Relaxed structures: InAl4P4Sb

In InAl4P4Sb, every Al atom was replaced by B or Ga. Each began in the structure of InAl4P4Sb, and the atoms and the lattice relaxed within its symmetry.

InAl4P4Sb (R3m), relaxed in r2SCAN (VASP):
{"group": "R3m", "cell": {"a": 4.026, "c": 49.401}, "sites": [["Al", "3a", 0, 0, 0.2006], ["Al", "3a", 0, 0, 0.5967], ["Al", "3a", 0, 0, 0.8046], ["Al", "3a", 0, 0, 0.9926], ["In", "3a", 0, 0, 0.4045], ["P", "3a", 0, 0, 0.1526], ["P", "3a", 0, 0, 0.5487], ["P", "3a", 0, 0, 0.757], ["P", "3a", 0, 0, 0.9447], ["Sb", "3a", 0, 0, 0.3479]]}

InB4P4Sb (R3m), unstable to distortion according to a learned potential, relaxed in PBEsol (VASP):
{"group": "R3m", "cell": {"a": 3.225, "c": 50.813}, "sites": [["B", "3a", 0, 0, 0.027], ["B", "3a", 0, 0, 0.18], ["B", "3a", 0, 0, 0.4106], ["B", "3a", 0, 0, 0.7952], ["In", "3a", 0, 0, 0.6024], ["P", "3a", 0, 0, 0.0642], ["P", "3a", 0, 0, 0.2182], ["P", "3a", 0, 0, 0.4491], ["P", "3a", 0, 0, 0.8338], ["Sb", "3a", 0, 0, 0.6695]]}

InGa4P4Sb (R3m), relaxed in r2SCAN (VASP):
{"group": "R3m", "cell": {"a": 4.014, "c": 49.313}, "sites": [["Ga", "3a", 0, 0, 0.0074], ["Ga", "3a", 0, 0, 0.1954], ["Ga", "3a", 0, 0, 0.4031], ["Ga", "3a", 0, 0, 0.7993], ["In", "3a", 0, 0, 0.5957], ["P", "3a", 0, 0, 0.055], ["P", "3a", 0, 0, 0.2431], ["P", "3a", 0, 0, 0.4511], ["P", "3a", 0, 0, 0.8473], ["Sb", "3a", 0, 0, 0.6526]]}

InGa4P4Sb (R3m), relaxed in PBEsol (VASP):
{"group": "R3m", "cell": {"a": 4.002, "c": 49.138}, "sites": [["Ga", "3a", 0, 0, 0.2008], ["Ga", "3a", 0, 0, 0.5967], ["Ga", "3a", 0, 0, 0.8049], ["Ga", "3a", 0, 0, 0.9923], ["In", "3a", 0, 0, 0.4045], ["P", "3a", 0, 0, 0.1527], ["P", "3a", 0, 0, 0.5487], ["P", "3a", 0, 0, 0.757], ["P", "3a", 0, 0, 0.9448], ["Sb", "3a", 0, 0, 0.3476]]}

InGa4P4Sb (R3m), held on the lattice of InAl4P4Sb, relaxed in r2SCAN (VASP):
{"group": "R3m", "cell": {"a": 4.026, "c": 49.407}, "sites": [["Ga", "3a", 0, 0, 0.0073], ["Ga", "3a", 0, 0, 0.1954], ["Ga", "3a", 0, 0, 0.4031], ["Ga", "3a", 0, 0, 0.7993], ["In", "3a", 0, 0, 0.5957], ["P", "3a", 0, 0, 0.0549], ["P", "3a", 0, 0, 0.2432], ["P", "3a", 0, 0, 0.4511], ["P", "3a", 0, 0, 0.8473], ["Sb", "3a", 0, 0, 0.6527]]}

InGa4P4Sb (R3m), held on the lattice of InAl4P4Sb, relaxed in PBEsol (VASP):
{"group": "R3m", "cell": {"a": 4.02, "c": 49.297}, "sites": [["Ga", "3a", 0, 0, 0.0076], ["Ga", "3a", 0, 0, 0.1951], ["Ga", "3a", 0, 0, 0.4033], ["Ga", "3a", 0, 0, 0.7992], ["In", "3a", 0, 0, 0.5955], ["P", "3a", 0, 0, 0.0552], ["P", "3a", 0, 0, 0.2431], ["P", "3a", 0, 0, 0.4513], ["P", "3a", 0, 0, 0.8473], ["Sb", "3a", 0, 0, 0.6525]]}
